Crystal record: VFe2 (Immm)

This crystal was built from VNi2 (Immm) by replacing Ni by Fe.

Method
The geometry is from r2SCAN (our DFT code, 500 eV cutoff) under symmetry constraints. Values from the machine-learned potential MACE-MPA-0 follow a separate relaxation.

Computing times, on virtual CPUs of a shared AMD EPYC server
Method | k-points | One run
r2SCAN (our DFT code) | 14×14×14 | 2.5 min on 1 CPU
r2SCAN+SOC (VASP) | 14×14×14 | not given
r2SCAN (our DFT code, second run) | 14×14×14 | 38 s on 1 CPU
MACE-MPA-0 | n/a | under 1 s on 1 CPU
One run is the wall time to compute the 3-atom cell from scratch, at fixed geometry with those k-points, plus any analysis of its bands, orbitals and charges, which differs between methods.

The cell's proportions changed by 41% as it relaxed. To within 0.02 Å, the relaxed crystal has the higher symmetry I4/mmm. In a test of crystals so near a higher symmetry, about one in twenty had stopped over 1 meV per atom short of its minimum. r2SCAN tends to overstate a metal's moments. Bulk VFe2 was computed with parallel spins. At its relaxed geometry under PBEsol, the lower of two antiparallel starts ends about 200 meV per magnetic atom higher, and no other order was tried. That test may not hold for r2SCAN, which finds much larger moments.

Structure
The crystal is orthorhombic (Immm). Its primitive cell in extended XYZ format, in Å:
3
Lattice="-2.9428 0 0 0 2.9405 0 1.4714 -1.4703 -4.2581" pbc="T T T"
V 0 0 0
Fe -1.471 1.47 -1.419
Fe 0 0 -2.839

Properties
Property | Method and value
Formation energy (eV/atom) | MACE-MPA-0 gives −0.098
Volume per atom (Å³) | MACE-MPA-0 gives 12.12
Bulk modulus (GPa) | MACE-MPA-0 gives 170

The hybrid HISS in our DFT code has no result, as its electronic state failed the program's own checks. The hybrid HSE06 in our DFT code has no result, as its electronic state failed the program's own checks.

Stability
At 0 K, r2SCAN finds no imaginary vibration at the zone centre.